Crystal record: Sr3As2 (Fdd2)

Sr3As2 was derived from Sr3As2 (P-3m1) by relaxing it anew from a structure of space group Fdd2.

We optimised the atoms and lattice with plane-wave PBEsol in GPAW, keeping the symmetry. We then ran the hybrid HSE06 (our DFT code) on the result. For comparison we relaxed it with the machine-learned potential PET-OMat-S and r2SCAN (VASP).

Computing times, on virtual CPUs of a shared AMD EPYC server
Method | k-points | One run
PBEsol (GPAW) | 4×4×4 | not given
r2SCAN (VASP) | 4×4×4 | not given
TASK (VASP) | 4×4×4 | not given
HISS (our DFT code) | 2×2×2 | 62 s on 1 CPU
HSE06 (our DFT code) | 2×2×2 | 55 s on 1 CPU
PET-OMat-S | n/a | under 1 s on 1 CPU
One run is the wall time to compute the 10-atom cell from scratch, at fixed geometry with those k-points, plus any analysis of its bands, orbitals and charges, which differs between methods. Semilocal runs correct the energies, forces and stresses of HISS (our DFT code) and HSE06 (our DFT code) for a coarse k-mesh, and a single run's time leaves them out.

The HSE06 k-mesh is coarse, which can put its gap about 0.1 eV off.

The crystal is orthorhombic, Fdd2 (No. 43), with a = 10.627 Å, b = 11.870 Å, c = 11.315 Å. Its sites are As 16b (0.2689, 0.0269, 0.0982); Sr 8a (0, 0, 0.0004), 16b (0.0330, 0.1579, 0.5865). Sr has 4 As at 3.04 to 3.21 Å.

Property | PBEsol | HSE06 | PET-OMat-S | r2SCAN
Band gap (eV) | 0.73 | 1.44 | n/a | 1.19
Formation energy (eV/atom) | −1.013 | n/a | −1.028 | −1.254
Volume per atom (Å³) | 35.69 | n/a | 37.54 | 36.95
Bulk modulus (GPa) | n/a | n/a | 28 | 30
Harmonic-mean electron mass (m_e) | 0.176 | 0.218 | n/a | 0.232
Harmonic-mean hole mass (m_e) | n/a | 1.91 | n/a | n/a
Shear modulus (GPa) | n/a | n/a | 12 | 14
Debye temperature from elasticity (K) | n/a | n/a | 182 | 192
Highest TO phonon at Γ (cm⁻¹) | n/a | n/a | 164 | 172

In PBEsol the gap is indirect; the valence edge is mainly As p. TASK in the program VASP disagrees on the band gap, giving 2.33 eV.

At 0 K, r2SCAN finds no imaginary vibration at the zone centre. In PBEsol another structure, of space group P-3m1, lies 84 meV/atom lower.